Relaxed structures: Mg5VO6

In Mg5VO6, one O atom in 18 (site 2 of 2) was replaced by N, F or S. All runs used one cell of 36 atoms, in which the atoms and the lattice relaxed.

Mg5VO6 (C2/m), spin-polarized, relaxed in HSE06:
{"group": "C2/m", "cell": {"a": 5.172, "b": 8.962, "c": 5.171, "beta": 109.46}, "sites": [["Mg", "2a", 0, 0, 0], ["Mg", "4g", 0, 0.3336, 0], ["Mg", "4h", 0, 0.1669, 0.5], ["O", "4i", 0.2459, 0, 0.7546], ["O", "8j", 0.2461, 0.1695, 0.2474], ["V", "2d", 0, 0.5, 0.5]]}

N substituting for O (site 2 of 2) in Mg5VO6 (C2/m), 1 in 18, spin-polarized, relaxed in HSE06:
36
Lattice="0.8529 -4.4718 4.8749 0.8575 4.4797 4.8814 -6.9125 -0.0001 4.8873" pbc="T T T"
Mg -0.876 -1.491 2.446
O 0 -2.953 3.66
O -0.004 -0.009 3.672
O 0.01 2.977 3.717
Mg 0.849 -4.457 4.874
Mg -4.317 -1.487 4.876
Mg -1.732 0.002 4.879
Mg 0.848 1.488 4.886
O -6.027 -1.487 6.138
O -0.91 -1.5 6.083
O -3.456 -0.001 6.102
O -0.882 1.515 6.087
O -3.455 2.972 6.082
O -0.863 4.469 6.086
N -6.013 1.435 6.161
Mg -5.187 -2.989 7.328
Mg -0.007 -2.968 7.311
Mg -2.602 -1.489 7.317
V -0.01 0.001 7.324
V -5.233 0.074 7.266
Mg -2.591 1.501 7.313
O -4.335 -1.46 8.503
O -4.331 1.461 8.539
O -4.349 4.454 8.542
O -1.729 -2.955 8.556
O -1.77 0.01 8.556
O -1.73 2.963 8.559
Mg -3.481 -2.979 9.759
Mg -6.041 -1.516 9.792
Mg -0.879 -1.477 9.759
Mg -3.461 -0.003 9.769
Mg -0.876 1.491 9.764
O -5.169 0.027 10.962
O -2.627 1.526 10.959
Mg -4.347 -1.483 12.193
V -1.746 0.009 12.193

N substituting for O (site 2 of 2) in Mg5VO6 (C2/m), 1 in 18, spin-polarized, relaxed in PBEsol:
36
Lattice="0.8552 -4.4766 4.8773 0.8596 4.4816 4.8811 -6.911 -0.0013 4.885" pbc="T T T"
Mg -0.867 -1.49 2.442
O -0.005 -0.014 3.68
O -2.588 1.501 3.669
O -0.006 2.998 3.706
Mg -4.323 -1.485 4.879
Mg -1.731 0 4.878
Mg -4.34 1.489 4.891
Mg 0.857 1.487 4.88
O -6.041 -1.504 6.114
O -0.903 -1.489 6.094
O -3.447 -0.004 6.098
N -6.022 1.45 6.142
O -0.875 1.501 6.094
O -3.435 2.993 6.094
O -0.883 4.47 6.101
Mg -5.187 -2.986 7.326
Mg 0.007 -2.977 7.308
Mg -2.602 -1.49 7.32
V -0.007 -0.001 7.322
V -5.222 0.056 7.278
Mg -2.598 1.497 7.318
O -4.32 -1.476 8.515
O -1.752 0.006 8.549
O 0.844 1.506 8.528
O -1.731 2.975 8.549
O -4.326 4.457 8.521
O -4.317 1.483 8.553
Mg -6.05 -4.461 9.773
Mg -6.032 -1.519 9.793
Mg -0.875 -1.481 9.759
Mg -3.465 -0.003 9.764
Mg -0.871 1.489 9.763
O -5.177 0.029 10.973
O -2.608 1.509 10.969
Mg -4.345 -1.499 12.189
V -1.741 0.007 12.196

N substituting for O (site 2 of 2) in Mg5VO6 (C2/m), 1 in 18, spin-polarized, relaxed in r2SCAN:
36
Lattice="0.8527 -4.4757 4.8791 0.8567 4.4804 4.8828 -6.9211 -0.0011 4.8923" pbc="T T T"
Mg -0.876 -1.49 2.45
O -0.001 -2.959 3.662
O -0.018 -0.009 3.683
O 0.009 2.979 3.716
Mg 0.848 -4.463 4.88
Mg -4.322 -1.488 4.88
Mg -1.737 0.001 4.882
Mg 0.847 1.486 4.889
O -6.038 -1.494 6.14
O -0.913 -1.502 6.089
O -3.451 -0.001 6.096
O -0.883 1.514 6.093
O -3.459 2.973 6.09
O -0.867 4.468 6.088
N -6.026 1.441 6.16
Mg -5.193 -2.99 7.336
Mg -0.009 -2.975 7.316
Mg -2.609 -1.489 7.323
V -0.011 -0.002 7.329
V -5.24 0.071 7.273
Mg -2.597 1.497 7.318
O -4.337 -1.469 8.515
O -4.335 1.463 8.55
O -4.357 4.454 8.547
O -1.733 -2.957 8.561
O -1.773 0.007 8.562
O -1.734 2.96 8.562
Mg -3.486 -2.984 9.77
Mg -6.051 -1.515 9.797
Mg -0.883 -1.481 9.766
Mg -3.468 -0.007 9.775
Mg -0.88 1.489 9.77
O -5.177 0.023 10.971
O -2.632 1.522 10.967
Mg -4.353 -1.488 12.202
V -1.751 0.006 12.203

F substituting for O (site 2 of 2) in Mg5VO6 (C2/m), 1 in 18, spin-polarized, relaxed in HSE06:
36
Lattice="0.9179 -4.5568 4.922 0.8523 4.4865 4.8689 -6.9188 0.0216 4.8634" pbc="T T T"
O -1.684 0.008 1.192
O 0.012 2.966 3.65
O 0.05 -3.008 3.696
O -5.216 0.002 3.687
O -0.028 0.002 3.671
O -2.567 1.516 3.672
Mg 0.842 -1.421 4.798
Mg -1.691 -3.031 4.902
Mg -4.293 -1.523 4.904
Mg -1.71 -0.03 4.896
Mg -4.257 1.465 4.859
Mg -1.734 2.999 4.877
Mg 0.845 4.445 4.854
O -3.426 -3.026 6.123
O -0.876 -1.549 6.106
O -3.362 -0.048 6.081
O -0.864 1.502 6.087
O -3.484 2.958 6.089
Mg -5.145 -3.021 7.347
Mg -2.567 -1.542 7.349
V -5.114 -0.043 7.302
V 0.027 -0.041 7.33
Mg -2.582 1.467 7.331
Mg -5.168 3.02 7.329
Mg 0.013 2.964 7.301
V -2.6 4.482 7.305
Mg -0.006 -3.05 7.389
O -1.702 2.947 8.539
O -4.233 -1.644 8.645
O -1.721 -0.05 8.591
O -4.276 1.506 8.566
Mg -6.025 1.491 9.742
Mg -3.431 -0.056 9.777
F -5.443 -2.712 10.886
O -5.131 -0.021 10.964
O -5.194 2.927 10.952

F substituting for O (site 2 of 2) in Mg5VO6 (C2/m), 1 in 18, spin-polarized, relaxed in PBEsol:
36
Lattice="0.9105 -4.5558 4.9283 0.8576 4.4908 4.8777 -6.9188 0.0133 4.8724" pbc="T T T"
O -1.693 0.007 1.199
O 0.01 2.971 3.65
O 0.041 -3.015 3.7
O -5.209 -0.001 3.693
O -0.023 0.001 3.675
O -2.568 1.509 3.678
Mg 0.844 -1.424 4.815
Mg -4.299 -1.52 4.911
Mg -1.715 -0.029 4.905
Mg -4.259 1.464 4.863
Mg -1.733 3.005 4.885
Mg 0.84 4.449 4.852
O -3.427 -3.033 6.132
O -0.863 -1.551 6.117
O -3.389 -0.04 6.1
O -0.861 1.497 6.1
O -3.476 2.964 6.102
V -5.134 -0.044 7.33
V 0.025 -0.039 7.342
Mg -2.582 1.469 7.344
Mg -5.161 3.027 7.345
Mg 0.011 2.969 7.317
V -2.595 4.485 7.317
Mg -0.009 -3.051 7.397
Mg -5.149 -3.025 7.36
Mg -2.57 -1.544 7.361
O -1.717 -0.049 8.595
O -4.285 1.497 8.578
O -1.706 2.956 8.557
O -4.237 -1.638 8.652
Mg -3.431 -0.057 9.794
Mg -6.028 1.482 9.763
Mg -0.839 1.451 9.786
F -5.383 -2.769 10.882
O -5.138 -0.03 10.991
O -5.189 2.941 10.974

F substituting for O (site 2 of 2) in Mg5VO6 (C2/m), 1 in 18, spin-polarized, relaxed in r2SCAN:
36
Lattice="0.9181 -4.559 4.9251 0.8534 4.4898 4.8728 -6.9238 0.0214 4.8669" pbc="T T T"
O -1.684 0.008 1.193
O 0.05 -3.009 3.699
O -5.22 0.003 3.691
O -0.028 0.003 3.673
O -2.569 1.519 3.676
O 0.014 2.966 3.653
Mg 0.841 -1.419 4.801
Mg -1.692 -3.035 4.905
Mg -4.295 -1.523 4.908
Mg -1.712 -0.029 4.899
Mg -4.265 1.466 4.865
Mg -1.735 3.003 4.881
Mg 0.848 4.451 4.86
O -3.428 -3.027 6.126
O -0.875 -1.551 6.109
O -3.363 -0.05 6.088
O -0.865 1.504 6.091
O -3.487 2.959 6.092
V -5.122 -0.036 7.304
V 0.027 -0.04 7.336
Mg -2.583 1.468 7.337
Mg -5.173 3.019 7.333
Mg 0.013 2.967 7.307
V -2.602 4.486 7.311
Mg -0.003 -3.051 7.391
Mg -5.149 -3.024 7.353
Mg -2.568 -1.544 7.355
O -1.702 2.948 8.548
O -4.24 -1.64 8.648
O -1.722 -0.05 8.597
O -4.277 1.505 8.576
Mg -6.029 1.491 9.75
Mg -3.433 -0.056 9.785
F -5.448 -2.715 10.886
O -5.134 -0.022 10.972
O -5.196 2.928 10.962

S substituting for O (site 2 of 2) in Mg5VO6 (C2/m), 1 in 18, spin-polarized, relaxed in HSE06:
36
Lattice="0.8783 -4.557 4.9535 0.8711 4.5473 4.9458 -7.0095 0.0014 4.9484" pbc="T T T"
O -0.054 -0.002 3.749
O -2.613 1.537 3.732
O -0.027 3.01 3.754
Mg 0.783 -1.407 4.868
Mg -4.25 1.513 4.853
Mg -4.369 -1.525 4.974
Mg -1.761 -0.023 4.976
O -3.505 -3.019 6.184
O -0.941 -1.532 6.178
O -3.453 -0.019 6.169
O -0.9 1.529 6.168
O -3.472 3.026 6.168
Mg -5.261 -3.029 7.426
Mg -2.628 -1.504 7.404
V -0.011 -0.006 7.407
Mg -2.629 1.513 7.431
Mg -0.019 3.02 7.398
V -2.625 4.539 7.408
Mg -0.137 -3.038 7.526
V -5.193 -0.087 7.488
Mg -5.158 3.142 7.491
O 0.851 1.543 8.627
O -4.31 -1.562 8.655
O -1.776 -0.007 8.678
O -4.338 1.53 8.701
O -1.745 3.008 8.67
O -4.389 4.54 8.658
Mg 1.659 -0.12 9.82
Mg -0.886 -1.508 9.925
Mg -3.494 -0.004 9.912
Mg -6.124 1.514 9.898
Mg -0.881 1.507 9.89
S -5.27 -3.022 11.132
O -5.23 0.041 11.109
O -0.016 -0.032 11.115
O -5.269 2.981 11.126

S substituting for O (site 2 of 2) in Mg5VO6 (C2/m), 1 in 18, spin-polarized, relaxed in PBEsol:
36
Lattice="0.8764 -4.5543 4.9492 0.8692 4.5489 4.9455 -7.0095 0.0035 4.9487" pbc="T T T"
O -5.252 -0.002 3.712
O -0.05 0.001 3.738
O -2.617 1.535 3.733
O -0.033 3.011 3.745
Mg 0.792 -1.403 4.87
Mg -4.252 1.508 4.853
Mg -4.372 -1.515 4.973
Mg -1.76 -0.02 4.973
O -3.502 -3.023 6.184
O -0.936 -1.525 6.177
O -3.463 -0.016 6.176
O -0.896 1.526 6.168
O -3.469 3.035 6.172
Mg -5.262 -3.023 7.426
Mg -2.629 -1.502 7.404
V -0.013 -0.003 7.403
Mg -2.632 1.515 7.43
Mg -0.019 3.027 7.397
V -2.627 4.541 7.409
Mg -0.143 -3.033 7.514
V -5.198 -0.08 7.485
O 0.845 1.538 8.622
O -4.317 -1.553 8.657
O -1.771 -0.004 8.669
O -4.345 1.527 8.698
O -1.752 3.018 8.667
Mg 1.652 -0.11 9.808
Mg -0.889 -1.5 9.917
Mg -3.497 -0.001 9.91
Mg -6.127 1.512 9.893
Mg -0.883 1.506 9.887
S -5.265 -3.032 11.137
O -5.239 0.043 11.115
O -0.027 -0.026 11.115
O -5.268 2.993 11.125
Mg -4.288 -1.406 12.438

S substituting for O (site 2 of 2) in Mg5VO6 (C2/m), 1 in 18, spin-polarized, relaxed in r2SCAN:
36
Lattice="0.8783 -4.5594 4.9558 0.8714 4.5512 4.9496 -7.0148 0.0019 4.9521" pbc="T T T"
O -2.615 1.541 3.737
O -0.057 -0.001 3.751
O -0.027 3.011 3.757
Mg 0.786 -1.407 4.872
Mg -4.254 1.513 4.858
Mg -4.373 -1.524 4.976
Mg -1.762 -0.022 4.979
O -3.509 -3.02 6.187
O -0.943 -1.533 6.181
O -3.455 -0.019 6.173
O -0.902 1.532 6.172
O -3.475 3.029 6.172
Mg -5.265 -3.029 7.43
Mg -2.63 -1.505 7.409
V -0.011 -0.005 7.412
Mg -2.631 1.515 7.436
Mg -0.019 3.024 7.404
V -2.627 4.543 7.414
Mg -0.138 -3.038 7.528
V -5.199 -0.084 7.492
Mg -5.164 3.145 7.496
O 0.852 1.546 8.633
O -4.313 -1.563 8.662
O -1.779 -0.006 8.684
O -4.341 1.534 8.708
O -1.746 3.011 8.677
O -4.394 4.545 8.666
Mg 1.66 -0.117 9.825
Mg -0.887 -1.507 9.929
Mg -3.497 -0.003 9.918
Mg -6.13 1.515 9.904
Mg -0.883 1.508 9.897
S -5.274 -3.025 11.141
O -5.233 0.042 11.117
O -0.017 -0.031 11.12
O -5.275 2.983 11.133
